Relaxed structures: YAgIn

Films of YAgIn with (110) faces were cut to different thicknesses. Each has the bulk's composition, and bare surfaces. The in-plane lattice was held at the bulk's, and all atoms relaxed.

The (110) surface of YAgIn (I4mm), 4.9 Å film, relaxed in PBE (GPAW):
6
Lattice="6.3002 0.0022 0 -1.9337 4.5394 0 0 0 15.4734" pbc="T T F"
In 1.928 0.821 6.468
Y 5.263 2.242 6.481
Ag 2.509 3.75 6.594
Ag 3.476 1.481 8.88
In 0.961 3.091 9.006
Y 4.296 4.512 8.992

The (110) surface of YAgIn (I4mm), 7.4 Å film, relaxed in PBE (GPAW):
9
Lattice="6.3002 0.0022 0 -1.9337 4.5394 0 0 0 17.9467" pbc="T T F"
In 1.991 0.848 6.447
Y 5.207 2.218 6.416
Ag 2.466 3.732 6.609
Ag 3.537 1.507 8.973
In 0.907 3.068 8.973
Y 4.363 4.54 8.973
Ag 2.466 3.732 11.338
In 1.991 0.848 11.5
Y 5.207 2.218 11.531

The (110) surface of YAgIn (I4mm), 9.9 Å film, relaxed in PBE (GPAW):
12
Lattice="6.3002 0.0022 0 -1.9337 4.5394 0 0 0 20.4201" pbc="T T F"
Y 5.238 2.231 6.412
In 2.017 0.859 6.468
Ag 2.496 3.745 6.536
In 0.911 3.07 8.918
Y 4.299 4.513 8.907
Ag 3.472 1.479 9.072
Ag 2.505 3.749 11.348
In 1.878 0.8 11.502
Y 5.266 2.243 11.513
Ag 3.463 1.475 13.884
In 1.05 3.129 13.952
Y 4.271 4.501 14.008

The (110) surface of YAgIn (I4mm), 12.4 Å film, relaxed in PBE (GPAW):
15
Lattice="6.3002 0.0022 0 -1.9337 4.5394 0 0 0 22.8934" pbc="T T F"
In 1.982 0.844 6.439
Y 5.204 2.217 6.452
Ag 2.465 3.732 6.563
Y 4.341 4.531 8.921
Ag 3.499 1.49 9.001
In 0.954 3.088 8.965
In 1.907 0.812 11.447
Y 5.253 2.238 11.447
Ag 2.515 3.753 11.447
Ag 3.499 1.49 13.892
In 0.954 3.088 13.929
Y 4.341 4.531 13.972
Ag 2.465 3.732 16.331
Y 5.204 2.217 16.441
In 1.982 0.844 16.455
